Monoclinic TiNbVN3 from first principles

This crystal was modelled from TiNbVN3 (Imm2; itself made from NbN by substitution) by rearranging the Ti and V atoms into a pattern of space group C2/c.

Method
The geometry is from PBE (GPAW, 850 eV cutoff) under symmetry constraints. Values from the machine-learned potential MACE-MPA-0 follow a separate relaxation.

Computing times, on virtual CPUs of a shared server
Method | k-points | One run
PBE (GPAW) | 7×6×7 | 7.9 min on 8 CPUs
revTPSS (VASP) | 7×6×7 | not given
MACE-MPA-0 | n/a | under 1 s on 1 CPU
One run is the wall time to compute the 12-atom cell from scratch, at fixed geometry with those k-points, plus any analysis of its bands, orbitals and charges, which differs between methods.

A machine-learned potential finds that this structure, once disturbed, distorts and gains at least 11 meV per atom. The density of states is a broadened average over interpolated bands, and can be 20% or more from the value at the Fermi level itself.

Structure
{"space_group": "C2/c (No. 15)", "abc_angstrom": [5.269, 9.029, 5.213], "angles": [90, 108.85, 90], "sites": [["N", "8f", 0.256, 0.0789, 0.0099], ["N", "4d", 0.25, 0.75, 0], ["Ti", "4e", 0, 0.4147, 0.25], ["V", "4e", 0, 0.071, 0.25], ["Nb", "4e", 0, 0.2398, 0.75]]}

Properties
Property | Method and value
Formation energy (eV/atom) | PBE gives −1.211, MACE-MPA-0 gives −1.246
Volume per atom (Å³) | PBE gives 9.78, MACE-MPA-0 gives 9.68
Density of states within 0.4 eV of E_F (states/eV per atom) | PBE gives 0.55

It has no band gap in PBE.

Stability
At 0 K, MACE-MPA-0 finds it unstable, with imaginary vibration at the zone centre (down to 75i cm⁻¹). In PBE another ordering, of space group C2/m, lies 5 meV/atom lower.